Relaxed structures from a DFT study of interstitial Li in MgO (Fm-3m)

They can include metastable forms and reference structures, such as a clean host or a free molecule. Learned potentials proposed many of the starting structures, and made any amorphous part.

A periodic cell (LiMg39O39, charge +1), relaxed in r2SCAN:
79
Lattice="-6.306 4.204 6.306 -6.306 -6.306 4.204 6.306 4.204 6.306" pbc="T T T"
Mg -1.958 -0.144 1.958
O -2.09 -2.128 2.089
O 0.027 -0.014 2.086
Li -3.154 1.052 3.151
Mg -4.209 -4.212 4.202
O -4.218 -2.129 4.215
Mg -2.107 -2.106 4.202
O -2.127 0.024 4.179
Mg 0.005 0.004 4.2
O -4.183 2.077 4.178
O 0.027 2.113 4.214
Mg 2.11 2.098 4.207
Mg -4.35 -0.144 4.343
Mg -1.957 2.244 4.345
Mg -6.3 -4.212 6.305
O -4.208 -4.212 6.306
O -6.314 -2.114 6.31
Mg -4.206 -2.136 6.334
O -2.113 -2.091 6.297
Mg -6.34 -0.008 6.328
O -4.218 -0.012 6.327
Mg -2.107 0.005 6.312
O -0.011 0.013 6.297
O -6.3 2.093 6.293
Mg -4.201 2.1 6.306
O -2.091 2.113 6.329
Mg 0.031 2.105 6.339
O 2.111 2.108 6.317
O 0.007 4.209 6.314
Mg 2.106 4.202 6.303
O -8.396 -2.079 8.415
Mg -6.275 -2.078 8.411
O -4.197 -2.103 8.414
Mg -2.099 -2.104 8.399
Mg -8.419 -0.002 8.405
O -6.307 -0.002 8.405
Mg -4.195 -0.001 8.405
O -2.099 -0.001 8.405
Mg 0 -0.001 8.405
Mg -6.275 2.075 8.399
O -4.196 2.101 8.398
Mg -2.099 2.101 8.412
O 0.008 2.107 8.421
Mg 2.105 2.092 8.413
Mg -4.196 4.205 8.401
O -2.1 4.205 8.412
Mg -0.008 4.204 8.411
O 2.123 4.226 8.433
O -10.501 -2.111 10.494
Mg -8.407 -2.073 10.539
O -2.091 -2.117 10.482
O -8.417 0.006 10.507
Mg -6.339 0.005 10.482
O -4.217 0.008 10.484
Mg -2.106 -0.009 10.499
O -0.011 -0.016 10.513
O -6.314 2.11 10.5
Mg -4.207 2.133 10.477
O -2.113 2.087 10.514
Mg -0.033 2.064 10.512
O -4.207 4.209 10.505
Mg -2.112 4.198 10.505
O -0.028 4.188 10.519
O -2.101 6.302 10.5
Mg -0.008 6.303 10.502
Mg -4.351 0.143 12.468
Mg -8.419 0.003 12.611
O -6.335 0.012 12.597
O -2.125 -0.025 12.633
Mg -6.339 2.136 12.604
O -4.217 2.127 12.596
Mg -2.107 2.103 12.609
Mg -4.21 4.209 12.609
O -2.112 4.194 12.609
Mg -2.101 6.274 12.576
O -6.298 2.095 14.697
Mg -4.202 2.109 14.704
O -4.208 4.203 14.711
Mg -6.275 2.095 16.778

A periodic cell (LiMg80O80, charge +1), relaxed in r2SCAN:
161
Lattice="-4.204 8.408 8.408 -8.408 8.408 -4.204 -4.204 -8.408 8.408" pbc="T T T"
Mg -8.41 6.304 -2.1
O -6.306 6.302 -2.105
O -8.406 8.4 -2.11
O -4.203 2.102 0.003
Mg -2.103 2.1 -0.005
Mg -8.409 4.205 0.003
O -6.305 4.204 0.003
Mg -4.204 4.201 -0.003
Mg -10.508 6.305 0.001
O -8.409 6.304 -0.001
Mg -6.313 6.303 -0.005
O -10.507 8.409 0.001
Mg -8.407 8.395 -0.003
Mg -6.271 0.035 2.106
O -4.195 0.008 2.104
Mg -2.1 -0.003 2.1
O -10.51 2.101 2.098
Mg -8.405 2.115 2.103
O -6.299 2.11 2.105
Mg -4.196 2.109 2.102
O -2.094 2.109 2.107
Mg -10.51 4.205 2.099
O -8.408 4.205 2.101
Mg -6.308 4.206 2.101
O -4.197 4.211 2.108
O -10.51 6.304 2.103
Mg -8.412 6.305 2.101
O -6.314 6.307 2.098
Mg -10.512 8.395 2.105
O -8.413 8.409 2.101
Mg -6.315 8.408 2.1
O -10.522 10.486 2.114
Mg -8.409 10.498 2.103
Mg -10.652 12.47 2.244
O -2.104 -4.202 4.204
Mg -6.272 -2.099 4.237
O -4.197 -2.101 4.208
O -10.505 -0.008 4.196
Mg -8.404 0.033 4.235
O -6.302 0.004 4.206
Mg -4.196 0 4.206
Mg -10.509 2.102 4.195
O -8.407 2.108 4.207
Mg -6.305 2.109 4.205
O -4.196 2.109 4.21
Mg -2.103 2.09 4.202
O -10.507 4.202 4.197
Mg -8.403 4.207 4.197
O -6.304 4.208 4.205
Mg -4.215 4.204 4.202
Mg -10.51 6.304 4.203
O -8.412 6.306 4.205
Mg -6.32 6.31 4.201
O -4.229 6.319 4.192
O -10.514 8.399 4.212
Mg -8.411 8.405 4.205
O -6.317 8.416 4.202
Mg -10.515 10.475 4.24
O -8.417 10.516 4.199
O -10.522 12.599 4.228
O -12.607 14.707 4.196
Mg -6.307 -4.207 6.308
O -4.206 -4.205 6.303
Mg -8.408 -2.103 6.315
O -6.303 -2.103 6.311
Mg -4.198 -2.105 6.311
Mg -10.51 -0.008 6.304
O -8.409 0.002 6.31
Mg -6.308 -0.003 6.31
O -4.207 -0.007 6.308
Mg -12.609 2.068 6.27
O -10.509 2.098 6.301
Mg -8.405 2.104 6.307
O -6.311 2.1 6.306
Mg -4.236 2.069 6.31
O -12.601 4.192 6.282
Mg -10.477 4.2 6.271
O -8.404 4.205 6.303
Mg -6.316 4.205 6.307
O -4.227 4.192 6.318
Mg -12.611 6.306 6.295
O -10.517 6.299 6.314
Mg -8.406 6.309 6.306
O -6.306 6.307 6.305
Mg -4.217 6.307 6.306
O -12.619 8.401 6.315
Mg -10.511 8.401 6.314
O -8.412 8.408 6.307
Mg -6.312 8.409 6.306
Mg -12.615 10.51 6.315
O -10.513 10.502 6.315
Mg -8.408 10.508 6.311
O -12.617 12.611 6.313
Mg -10.513 12.608 6.319
O -8.41 12.611 6.305
Mg -12.471 4.062 8.265
O -4.202 -6.314 8.398
O -6.305 -4.205 8.408
Mg -4.202 -4.209 8.395
O -8.412 -2.103 8.403
Mg -6.307 -2.103 8.399
O -4.205 -2.106 8.41
O -10.508 -0.007 8.406
Mg -8.407 -0.003 8.404
O -6.307 0.002 8.404
Mg -4.206 -0.008 8.41
O -12.601 2.078 8.395
Mg -10.48 2.068 8.403
O -8.405 2.1 8.408
Mg -6.311 2.105 8.407
O -4.207 2.098 8.413
O -14.692 4.227 8.431
O -10.488 4.193 8.396
Mg -8.4 4.205 8.408
O -6.312 4.205 8.411
Mg -4.238 4.201 8.443
O -12.635 6.284 8.431
Mg -10.498 6.307 8.408
O -8.409 6.307 8.409
Mg -6.309 6.309 8.407
Mg -12.611 8.42 8.408
O -10.515 8.402 8.416
Mg -8.403 8.409 8.408
O -6.303 8.408 8.406
Mg -4.205 8.4 8.399
O -12.614 10.509 8.412
Mg -10.509 10.513 8.41
Li -13.664 5.255 9.459
Mg -6.307 -4.205 10.498
Mg -8.444 -2.098 10.477
O -6.319 -2.09 10.487
O -8.414 0.004 10.508
Mg -6.311 0.034 10.479
O -10.519 2.11 10.504
Mg -8.411 2.11 10.509
O -6.308 2.109 10.507
O -12.635 4.227 10.487
Mg -10.5 4.204 10.511
O -8.411 4.208 10.509
Mg -6.312 4.207 10.517
O -14.692 6.283 10.487
O -10.486 6.319 10.522
Mg -8.396 6.311 10.512
O -6.304 6.306 10.509
Mg -14.716 8.42 10.51
O -12.6 8.432 10.522
Mg -12.469 6.448 10.651
Mg -6.45 -1.959 12.471
Mg -8.445 0.035 12.608
O -6.319 0.024 12.601
Mg -10.52 2.109 12.612
O -8.417 2.11 12.609
Mg -6.31 2.115 12.611
Mg -12.612 4.202 12.624
O -10.519 4.211 12.606
Mg -8.407 4.206 12.613
Mg -14.717 6.306 12.622
O -12.601 6.317 12.635
O -8.404 -0.007 14.706
O -10.512 2.102 14.71
Mg -8.41 2.104 14.711

A periodic cell (LiMg39O39, charge +1), relaxed in HSE06:
79
Lattice="-6.306 4.204 6.306 -6.306 -6.306 4.204 6.306 4.204 6.306" pbc="T T T"
Mg -1.958 -0.144 1.958
O -2.09 -2.128 2.089
O 0.027 -0.014 2.086
Li -3.154 1.052 3.151
Mg -4.209 -4.212 4.202
O -4.218 -2.129 4.215
Mg -2.107 -2.106 4.202
O -2.127 0.024 4.179
Mg 0.005 0.004 4.2
O -4.183 2.077 4.178
O 0.027 2.113 4.214
Mg 2.11 2.098 4.207
Mg -4.35 -0.144 4.343
Mg -1.957 2.244 4.345
Mg -6.3 -4.212 6.305
O -4.208 -4.212 6.306
O -6.314 -2.114 6.31
Mg -4.206 -2.136 6.334
O -2.113 -2.091 6.297
Mg -6.34 -0.008 6.328
O -4.218 -0.012 6.327
Mg -2.107 0.005 6.312
O -0.011 0.013 6.297
O -6.3 2.093 6.293
Mg -4.201 2.1 6.306
O -2.091 2.113 6.329
Mg 0.031 2.105 6.339
O 2.111 2.108 6.317
O 0.007 4.209 6.314
Mg 2.106 4.202 6.303
O -8.396 -2.079 8.415
Mg -6.275 -2.078 8.411
O -4.197 -2.103 8.414
Mg -2.099 -2.104 8.399
Mg -8.419 -0.002 8.405
O -6.307 -0.002 8.405
Mg -4.195 -0.001 8.405
O -2.099 -0.001 8.405
Mg 0 -0.001 8.405
Mg -6.275 2.075 8.399
O -4.196 2.101 8.398
Mg -2.099 2.101 8.412
O 0.008 2.107 8.421
Mg 2.105 2.092 8.413
Mg -4.196 4.205 8.401
O -2.1 4.205 8.412
Mg -0.008 4.204 8.411
O 2.123 4.226 8.433
O -10.501 -2.111 10.494
Mg -8.407 -2.073 10.539
O -2.091 -2.117 10.482
O -8.417 0.006 10.507
Mg -6.339 0.005 10.482
O -4.217 0.008 10.484
Mg -2.106 -0.009 10.499
O -0.011 -0.016 10.513
O -6.314 2.11 10.5
Mg -4.207 2.133 10.477
O -2.113 2.087 10.514
Mg -0.033 2.064 10.512
O -4.207 4.209 10.505
Mg -2.112 4.198 10.505
O -0.028 4.188 10.519
O -2.101 6.302 10.5
Mg -0.008 6.303 10.502
Mg -4.351 0.143 12.468
Mg -8.419 0.003 12.611
O -6.335 0.012 12.597
O -2.125 -0.025 12.633
Mg -6.339 2.136 12.604
O -4.217 2.127 12.596
Mg -2.107 2.103 12.609
Mg -4.21 4.209 12.609
O -2.112 4.194 12.609
Mg -2.101 6.274 12.576
O -6.298 2.095 14.697
Mg -4.202 2.109 14.704
O -4.208 4.203 14.711
Mg -6.275 2.095 16.778

A periodic cell (LiMg39O39, net moment 1 μB), relaxed in HSE06:
79
Lattice="-6.306 4.204 6.306 -6.306 -6.306 4.204 6.306 4.204 6.306" pbc="T T T"
Mg -1.958 -0.144 1.958
O -2.09 -2.128 2.089
O 0.027 -0.014 2.086
Li -3.154 1.052 3.151
Mg -4.209 -4.212 4.202
O -4.218 -2.129 4.215
Mg -2.107 -2.106 4.202
O -2.127 0.024 4.179
Mg 0.005 0.004 4.2
O -4.183 2.077 4.178
O 0.027 2.113 4.214
Mg 2.11 2.098 4.207
Mg -4.35 -0.144 4.343
Mg -1.957 2.244 4.345
Mg -6.3 -4.212 6.305
O -4.208 -4.212 6.306
O -6.314 -2.114 6.31
Mg -4.206 -2.136 6.334
O -2.113 -2.091 6.297
Mg -6.34 -0.008 6.328
O -4.218 -0.012 6.327
Mg -2.107 0.005 6.312
O -0.011 0.013 6.297
O -6.3 2.093 6.293
Mg -4.201 2.1 6.306
O -2.091 2.113 6.329
Mg 0.031 2.105 6.339
O 2.111 2.108 6.317
O 0.007 4.209 6.314
Mg 2.106 4.202 6.303
O -8.396 -2.079 8.415
Mg -6.275 -2.078 8.411
O -4.197 -2.103 8.414
Mg -2.099 -2.104 8.399
Mg -8.419 -0.002 8.405
O -6.307 -0.002 8.405
Mg -4.195 -0.001 8.405
O -2.099 -0.001 8.405
Mg 0 -0.001 8.405
Mg -6.275 2.075 8.399
O -4.196 2.101 8.398
Mg -2.099 2.101 8.412
O 0.008 2.107 8.421
Mg 2.105 2.092 8.413
Mg -4.196 4.205 8.401
O -2.1 4.205 8.412
Mg -0.008 4.204 8.411
O 2.123 4.226 8.433
O -10.501 -2.111 10.494
Mg -8.407 -2.073 10.539
O -2.091 -2.117 10.482
O -8.417 0.006 10.507
Mg -6.339 0.005 10.482
O -4.217 0.008 10.484
Mg -2.106 -0.009 10.499
O -0.011 -0.016 10.513
O -6.314 2.11 10.5
Mg -4.207 2.133 10.477
O -2.113 2.087 10.514
Mg -0.033 2.064 10.512
O -4.207 4.209 10.505
Mg -2.112 4.198 10.505
O -0.028 4.188 10.519
O -2.101 6.302 10.5
Mg -0.008 6.303 10.502
Mg -4.351 0.143 12.468
Mg -8.419 0.003 12.611
O -6.335 0.012 12.597
O -2.125 -0.025 12.633
Mg -6.339 2.136 12.604
O -4.217 2.127 12.596
Mg -2.107 2.103 12.609
Mg -4.21 4.209 12.609
O -2.112 4.194 12.609
Mg -2.101 6.274 12.576
O -6.298 2.095 14.697
Mg -4.202 2.109 14.704
O -4.208 4.203 14.711
Mg -6.275 2.095 16.778

A periodic cell (LiMg39O39, charge +1), relaxed in DD-RSH-CAM:
79
Lattice="-6.306 4.204 6.306 -6.306 -6.306 4.204 6.306 4.204 6.306" pbc="T T T"
Mg -1.959 -0.144 1.957
O -2.09 -2.121 2.088
O 0.017 -0.016 2.085
Li -3.154 1.05 3.15
Mg -4.208 -4.207 4.203
O -4.219 -2.121 4.215
Mg -2.107 -2.107 4.203
O -2.127 0.025 4.175
Mg 0.007 0.005 4.201
O -4.181 2.076 4.172
O 0.017 2.115 4.217
Mg 2.106 2.097 4.206
Mg -4.349 -0.144 4.343
Mg -1.959 2.243 4.343
Mg -6.299 -4.21 6.304
O -4.205 -4.211 6.306
O -6.314 -2.114 6.309
Mg -4.206 -2.137 6.334
O -2.112 -2.09 6.299
Mg -6.339 -0.007 6.332
O -4.218 -0.014 6.32
Mg -2.106 0.006 6.311
O -0.009 0.011 6.299
O -6.301 2.096 6.293
Mg -4.202 2.102 6.305
O -2.088 2.115 6.32
Mg 0.033 2.105 6.34
O 2.109 2.104 6.316
O 0.005 4.208 6.315
O 4.217 4.188 6.286
O -8.395 -2.086 8.419
Mg -6.273 -2.075 8.411
O -4.197 -2.105 8.412
Mg -2.1 -2.104 8.404
Mg -8.419 -0.001 8.406
O -6.308 -0.001 8.406
Mg -4.196 -0.002 8.405
O -2.1 -0.002 8.405
Mg -0.002 -0.002 8.406
Mg -6.274 2.072 8.4
O -4.199 2.102 8.398
Mg -2.1 2.101 8.407
O 0.008 2.105 8.417
Mg 2.104 2.091 8.412
Mg -4.2 4.206 8.4
O -2.103 4.206 8.411
Mg -0.008 4.203 8.412
O 2.126 4.227 8.432
O -10.503 -2.107 10.495
Mg -8.409 -2.072 10.543
Mg -4.202 -2.105 10.504
O -8.416 0.005 10.509
Mg -6.34 0.004 10.479
O -4.219 0.011 10.489
Mg -2.106 -0.007 10.499
O -0.01 -0.014 10.512
O -6.314 2.112 10.502
Mg -4.205 2.135 10.475
O -2.111 2.088 10.512
Mg -0.034 2.065 10.511
O -4.205 4.208 10.504
Mg -2.107 4.198 10.504
O -0.02 4.188 10.523
O -2.103 6.302 10.503
Mg -0.009 6.304 10.502
Mg -4.348 0.14 12.465
Mg -8.413 0.004 12.614
O -6.325 0.014 12.595
O -2.127 -0.029 12.635
Mg -6.342 2.137 12.606
O -4.221 2.117 12.596
Mg -2.106 2.103 12.609
Mg -4.206 4.203 12.608
O -2.108 4.195 12.609
Mg -2.103 6.273 12.576
O -6.297 2.096 14.699
Mg -4.201 2.109 14.705
O -4.21 4.202 14.711
Mg -6.274 2.098 16.778

A periodic cell (LiMg39O39, net moment 1 μB), relaxed in DD-RSH-CAM:
79
Lattice="-6.306 4.204 6.306 -6.306 -6.306 4.204 6.306 4.204 6.306" pbc="T T T"
Mg -1.957 -0.147 1.955
O -2.088 -2.126 2.086
O 0.022 -0.017 2.083
Li -3.154 1.05 3.15
Mg -4.209 -4.208 4.203
O -4.221 -2.126 4.218
Mg -2.109 -2.104 4.201
O -2.128 0.026 4.175
Mg 0.005 0.007 4.199
O -4.18 2.075 4.171
O 0.023 2.116 4.219
Mg 2.106 2.097 4.207
Mg -4.351 -0.147 4.345
Mg -1.956 2.246 4.346
Mg -6.302 -4.212 6.306
O -4.205 -4.212 6.307
O -6.316 -2.115 6.311
Mg -4.207 -2.138 6.335
O -2.113 -2.09 6.299
Mg -6.339 -0.009 6.332
O -4.219 -0.016 6.325
Mg -2.107 0.008 6.309
O -0.009 0.012 6.299
O -6.299 2.093 6.291
Mg -4.2 2.1 6.302
O -2.086 2.118 6.325
Mg 0.034 2.106 6.341
O 2.11 2.104 6.317
O 0.006 4.21 6.316
O 4.219 4.186 6.281
O -8.394 -2.081 8.421
Mg -6.272 -2.075 8.413
O -4.197 -2.105 8.413
Mg -2.099 -2.104 8.402
Mg -8.419 -0.001 8.406
O -6.308 -0.001 8.406
Mg -4.196 -0.002 8.405
O -2.1 -0.001 8.405
Mg -0.002 -0.002 8.406
Mg -6.274 2.072 8.398
O -4.197 2.102 8.396
Mg -2.1 2.101 8.408
O 0.008 2.104 8.418
Mg 2.105 2.093 8.414
Mg -4.2 4.205 8.399
O -2.103 4.207 8.412
Mg -0.006 4.205 8.414
O 2.127 4.227 8.434
O -10.501 -2.107 10.494
Mg -8.408 -2.071 10.543
Mg -4.2 -2.103 10.507
O -8.417 0.006 10.509
Mg -6.341 0.006 10.48
O -4.22 0.013 10.485
Mg -2.108 -0.009 10.501
O -0.01 -0.015 10.512
O -6.315 2.113 10.501
Mg -4.206 2.135 10.474
O -2.113 2.088 10.512
Mg -0.035 2.064 10.512
O -4.205 4.209 10.503
Mg -2.108 4.197 10.505
O -0.025 4.186 10.524
O -2.103 6.301 10.502
Mg -0.006 6.302 10.5
Mg -4.351 0.143 12.463
Mg -8.414 0.004 12.613
O -6.33 0.016 12.594
O -2.128 -0.03 12.635
Mg -6.343 2.138 12.605
O -4.223 2.122 12.593
Mg -2.108 2.1 12.61
Mg -4.207 4.205 12.608
O -2.11 4.194 12.608
Mg -2.102 6.272 12.576
O -6.297 2.096 14.698
Mg -4.2 2.107 14.703
O -4.21 4.202 14.711
Mg -6.273 2.096 16.777
